Relaxed structures: InGa2AlAs4

One point defect at a time was put into InGa2AlAs4: Al-on-Ga antisite; In-on-Ga antisite; In vacancy. The perfect cell has 32 atoms. Its lattice was held, and the atoms relaxed.

InGa2AlAs4 (C2/m), relaxed in PBEsol:
{"group": "C2/m", "cell": {"a": 14.356, "b": 3.768, "c": 6.529, "beta": 116.87}, "sites": [["Al", "2a", 0, 0, 0], ["As", "4i", 0.1281, 0.5, 0.9783], ["As", "4i", 0.1285, 0, 0.4423], ["Ga", "4i", 0.2442, 0.5, 0.7514], ["In", "2d", 0, 0.5, 0.5]]}

A neutral Al-on-Ga antisite in InGa2AlAs4 (C2/m), 32-atom cell, relaxed in PBEsol:
32
Lattice="0 -7.5357 0 3.1231 -3.7679 -5.7342 11.227 3.7679 6.1619" pbc="T T T"
Al 3.139 -7.53 -5.716
Al 3.139 -3.773 -5.716
As 3.593 -7.563 -3.112
As 3.593 -3.741 -3.112
In 1.576 -5.652 -2.86
As 6.695 -5.652 -2.385
As 6.69 -1.884 -2.37
Ga 4.279 -5.652 -1.321
Al 4.282 -1.884 -1.328
Ga 11.448 -7.537 -1.109
Ga 11.448 -3.766 -1.109
As 1.926 -5.652 -0.064
As 1.937 -1.884 -0.099
As 9.098 -7.534 0.141
As 9.098 -3.77 0.141
Al 7.166 -5.652 0.208
Al 7.201 -1.884 0.218
As 5.269 -3.747 0.261
As 5.269 -0.021 0.261
As 12.462 -5.652 0.493
As 12.469 -1.884 0.508
Ga 2.887 -3.762 1.526
Ga 2.887 -0.006 1.526
Ga 10.048 -5.652 1.75
Ga 10.078 -1.884 1.76
As 7.602 -5.652 2.802
As 7.633 -1.884 2.812
In 5.595 -3.764 3.068
In 5.595 -0.004 3.068
In 12.763 -5.652 3.275
As 10.753 -3.765 3.582
As 10.753 -0.003 3.582

A neutral In-on-Ga antisite in InGa2AlAs4 (C2/m), 32-atom cell, relaxed in PBEsol:
32
Lattice="0 -7.5357 0 3.1231 -3.7679 -5.7342 11.227 3.7679 6.1619" pbc="T T T"
As 3.547 -7.484 -3.208
As 3.547 -3.819 -3.208
In 8.767 -7.512 -2.631
In 8.767 -3.792 -2.631
As 6.704 -5.652 -2.383
As 6.806 -1.884 -2.394
Ga 4.284 -5.652 -1.316
In 4.264 -1.884 -1.319
Ga 11.463 -7.549 -1.107
Ga 11.463 -3.754 -1.107
As 1.918 -5.652 -0.054
As 1.8 -1.884 -0.04
As 9.086 -7.54 0.147
As 9.086 -3.763 0.147
Al 7.212 -5.652 0.219
Al 7.163 -1.884 0.215
As 5.312 -3.821 0.341
As 5.312 0.053 0.341
As 12.427 -5.652 0.49
As 12.427 -1.884 0.5
Ga 2.903 -3.772 1.555
Ga 2.903 0.004 1.555
Ga 10.054 -5.652 1.735
Ga 10.085 -1.884 1.743
As 7.658 -5.652 2.816
As 7.661 -1.884 2.804
In 12.771 -5.652 3.277
In 12.758 -1.884 3.321
As 10.756 -3.77 3.553
As 10.756 0.002 3.553
Al 11.198 -3.745 6.126
Al 11.198 -0.023 6.126

A neutral In vacancy in InGa2AlAs4 (C2/m), 32-atom cell, relaxed in PBEsol (doubtful: the result may have an error that comes from the set-up or the analysis):
{"group": "C2/m", "cell": {"a": 13.059, "b": 7.536, "c": 14.356, "beta": 116.87}, "sites": [["Al", "4e", 0.25, 0.25, 0], ["Al", "4i", 0.2466, 0, 0.4984], ["As", "4i", 0.0329, 0, 0.364], ["As", "4i", 0.0338, 0.5, 0.3821], ["As", "4i", 0.2349, 0, 0.1242], ["As", "4i", 0.2409, 0.5, 0.1331], ["As", "8j", 0.034, 0.2558, 0.8724], ["As", "8j", 0.2465, 0.2552, 0.6331], ["Ga", "4i", 0.0999, 0, 0.2038], ["Ga", "4i", 0.1211, 0.5, 0.2467], ["Ga", "8j", 0.1293, 0.2608, 0.7465], ["In", "2b", 0, 0.5, 0], ["In", "4h", 0, 0.2367, 0.5]]}
